Computed properties of Pt2Pd10AsP (I4/mmm)

This crystal was built from PtPd5As (P4/mmm) by replacing 50% of the As by P in an ordered pattern.

r2SCAN: meta-GGA DFT (VASP), gave the structure
PBEsol: plane-wave DFT (VASP), relaxed for itself
PET-MAD-S 1.6: machine-learned potential, relaxed for itself
OFR2: meta-GGA DFT (VASP), at the r2SCAN geometry

Computing times, on virtual CPUs of a shared Intel Xeon server
Method | k-points | One run
r2SCAN (VASP) | 6×6×6 | 4.1 min on 2 CPUs
PBEsol (VASP) | 6×6×6 | 2 min on 2 CPUs
OFR2 (VASP) | 6×6×6 | 2.7 min on 2 CPUs
PET-MAD-S 1.6 | n/a | under 1 s on 1 CPU
One run is the wall time to compute the 14-atom cell from scratch, at fixed geometry with those k-points, plus any analysis of its bands, orbitals and charges, which differs between methods.

The formation energy's elemental references include orthorhombic P. OFR2 is an orbital-free form of r2SCAN, made for metals, which takes the density's Laplacian in place of the kinetic energy density. The density of states is a broadened average over interpolated bands, and can be 20% or more from the value at the Fermi level itself.

The crystal is tetragonal (I4/mmm). Its primitive cell in extended XYZ format, in Å:
14
Lattice="3.9365 -3.9365 0 3.9365 3.9365 0 -3.9365 0 6.9522" pbc="T T T"
P 0 0 3.476
As 3.937 0 3.476
Pd 3.937 0 6.916
Pd 3.937 0 0.037
Pd 3.937 2.004 2.038
Pd 3.937 -2.004 2.038
Pd 0 -1.932 4.914
Pd 0 1.932 4.914
Pd 5.941 0 2.038
Pd 1.932 0 2.038
Pd -1.932 0 4.914
Pd 1.932 0 4.914
Pt 1.968 1.968 0
Pt 1.968 -1.968 0

Property | r2SCAN | PBEsol | PET-MAD-S 1.6 | OFR2
Formation energy (eV/atom) | −0.257 | −0.248 | −0.259 | n/a
Volume per atom (Å³) | 15.39 | 15.00 | 15.36 | n/a
Bulk modulus (GPa) | n/a | n/a | 172 | n/a
Density of states within 0.4 eV of E_F (states/eV per atom) | 0.70 | 0.79 | n/a | 0.77

It has no band gap in r2SCAN, and the states at the Fermi level are mainly Pd d and Pt d.

At 0 K, PET-MAD-S 1.6 finds no imaginary vibration in a supercell of 56 atoms.